Relaxed structures: Mg2ZnO3

Films of Mg2ZnO3 with (010) faces were cut to different thicknesses. Each has the bulk's composition, and bare surfaces. The in-plane lattice was held at the bulk's, and all atoms relaxed.

The (010) surface of Mg2ZnO3 (Immm), 4.3 Å film, relaxed in PBE:
12
Lattice="9.0755 0 0 0 3.0306 0 0 0 15.138" pbc="T T F"
O 0 0 6.419
O 3.007 0 6.494
O 6.069 0 6.494
Mg 1.5 1.515 6.535
Zn 4.538 1.515 6.546
Mg 7.575 1.515 6.535
Zn 0 0 8.592
Mg 3.038 0 8.603
Mg 6.038 0 8.603
O 1.531 1.515 8.644
O 7.544 1.515 8.644
O 4.538 1.515 8.719
